Relaxed structures: NiAl

In NiAl, one Ni atom in 16 was replaced by Ti or Ru. All runs used one cell of 32 atoms, in which the atoms and the lattice relaxed.

Ti substituting for Ni in NiAl (Pm-3m), 1 in 16, spin-polarized, relaxed in r2SCAN (VASP):
{"group": "Fm-3m", "cell": {"a": 11.546}, "sites": [["Al", "32f", 0.124, 0.124, 0.376], ["Al", "32f", 0.1304, 0.1304, 0.1304], ["Ni", "4b", 0, 0, 0.5], ["Ni", "8c", 0.25, 0.25, 0.25], ["Ni", "24d", 0, 0.25, 0.25], ["Ni", "24e", 0, 0, 0.2464], ["Ti", "4a", 0, 0, 0]]}

Ti substituting for Ni in NiAl (Pm-3m), 1 in 16, spin-polarized, relaxed in PBEsol (VASP):
{"group": "Fm-3m", "cell": {"a": 11.544}, "sites": [["Al", "32f", 0.124, 0.124, 0.376], ["Al", "32f", 0.1301, 0.1301, 0.1301], ["Ni", "4b", 0, 0, 0.5], ["Ni", "8c", 0.25, 0.25, 0.25], ["Ni", "24d", 0, 0.25, 0.25], ["Ni", "24e", 0, 0, 0.2459], ["Ti", "4a", 0, 0, 0]]}

Ru substituting for Ni in NiAl (Pm-3m), 1 in 16, relaxed in r2SCAN (VASP):
{"group": "Fm-3m", "cell": {"a": 11.484}, "sites": [["Al", "32f", 0.1244, 0.1244, 0.3756], ["Al", "32f", 0.1267, 0.1267, 0.1267], ["Ni", "4b", 0, 0, 0.5], ["Ni", "8c", 0.25, 0.25, 0.25], ["Ni", "24d", 0, 0.25, 0.25], ["Ni", "24e", 0, 0, 0.2486], ["Ru", "4a", 0, 0, 0]]}

Ru substituting for Ni in NiAl (Pm-3m), 1 in 16, relaxed in PBEsol (VASP):
{"group": "Fm-3m", "cell": {"a": 11.486}, "sites": [["Al", "32f", 0.1243, 0.1243, 0.3757], ["Al", "32f", 0.1267, 0.1267, 0.1267], ["Ni", "4b", 0, 0, 0.5], ["Ni", "8c", 0.25, 0.25, 0.25], ["Ni", "24d", 0, 0.25, 0.25], ["Ni", "24e", 0, 0, 0.2484], ["Ru", "4a", 0, 0, 0]]}
